Relaxed structures: ZnO

Shear strain was applied to ZnO between [110] and [001]. The strain is the decrease of the right angle between them, in hundredths of a radian. Only the atoms relaxed in the strained cells.

ZnO (F-43m), relaxed in PBEsol (GPAW):
{"group": "F-43m", "cell": {"a": 4.551}, "sites": [["O", "4d", 0.25, 0.25, 0.75], ["Zn", "4a", 0, 0, 0]]}

ZnO (F-43m), relaxed in PBEsol+U (Quantum ESPRESSO):
{"group": "F-43m", "cell": {"a": 4.56}, "sites": [["O", "4d", 0.25, 0.25, 0.75], ["Zn", "4a", 0, 0, 0]]}

ZnO (F-43m), relaxed in PBEsol+D3 (SIESTA):
{"group": "F-43m", "cell": {"a": 4.548}, "sites": [["O", "4d", 0.25, 0.25, 0.75], ["Zn", "4a", 0, 0, 0]]}

ZnO (F-43m), +1.12% shear strain between [110] and [001], relaxed in PBEsol (GPAW):
{"group": "Cm", "cell": {"a": 5.545, "b": 3.218, "c": 3.218, "beta": 124.84}, "sites": [["O", "2a", 0.25, 0, 0.7481], ["Zn", "2a", 0.5, 0.5, 0.0019]]}

ZnO (F-43m), +1.12% shear strain between [110] and [001], relaxed in PBEsol+U (Quantum ESPRESSO):
{"group": "Cm", "cell": {"a": 5.556, "b": 3.225, "c": 3.225, "beta": 124.84}, "sites": [["O", "2a", 0.25, 0.5, 0.2518], ["Zn", "2a", 0, 0, 0.9982]]}

ZnO (F-43m), +1.12% shear strain between [110] and [001], relaxed in PBEsol+D3 (SIESTA):
{"group": "Cm", "cell": {"a": 5.541, "b": 3.216, "c": 3.216, "beta": 124.84}, "sites": [["O", "2a", 0.25, 0.5, 0.252], ["Zn", "2a", 0, 0, 0.998]]}

ZnO (F-43m), +2.25% shear strain between [110] and [001], relaxed in PBEsol (GPAW):
{"group": "Cm", "cell": {"a": 5.515, "b": 3.218, "c": 3.218, "beta": 124.4}, "sites": [["O", "2a", 0.25, 0, 0.7462], ["Zn", "2a", 0.5, 0.5, 0.0038]]}

ZnO (F-43m), +2.25% shear strain between [110] and [001], relaxed in PBEsol+U (Quantum ESPRESSO):
{"group": "Cm", "cell": {"a": 5.526, "b": 3.225, "c": 3.225, "beta": 124.4}, "sites": [["O", "2a", 0.2499, 0.5, 0.2537], ["Zn", "2a", 0.0001, 0, 0.9963]]}

ZnO (F-43m), +2.25% shear strain between [110] and [001], relaxed in PBEsol+D3 (SIESTA):
{"group": "Cm", "cell": {"a": 5.511, "b": 3.216, "c": 3.216, "beta": 124.4}, "sites": [["O", "2a", 0.2499, 0.5, 0.2541], ["Zn", "2a", 0.0001, 0, 0.9959]]}

ZnO (F-43m), +3.38% shear strain between [110] and [001], relaxed in PBEsol (GPAW):
{"group": "Cm", "cell": {"a": 5.485, "b": 3.218, "c": 3.219, "beta": 123.97}, "sites": [["O", "2a", 0.2501, 0, 0.7444], ["Zn", "2a", 0.4999, 0.5, 0.0056]]}

ZnO (F-43m), +3.38% shear strain between [110] and [001], relaxed in PBEsol+U (Quantum ESPRESSO):
{"group": "Cm", "cell": {"a": 5.496, "b": 3.225, "c": 3.225, "beta": 123.97}, "sites": [["O", "2a", 0.2499, 0.5, 0.2555], ["Zn", "2a", 0.0001, 0, 0.9945]]}

ZnO (F-43m), +3.38% shear strain between [110] and [001], relaxed in r2SCAN (VASP):
{"group": "Cm", "cell": {"a": 5.501, "b": 3.227, "c": 3.228, "beta": 123.97}, "sites": [["O", "2a", 0.2502, 0, 0.7443], ["Zn", "2a", 0.4998, 0.5, 0.0057]]}

ZnO (F-43m), +3.38% shear strain between [110] and [001], relaxed in PBEsol+D3 (SIESTA):
{"group": "Cm", "cell": {"a": 5.481, "b": 3.216, "c": 3.216, "beta": 123.97}, "sites": [["O", "2a", 0.2499, 0.5, 0.256], ["Zn", "2a", 0.0001, 0, 0.994]]}
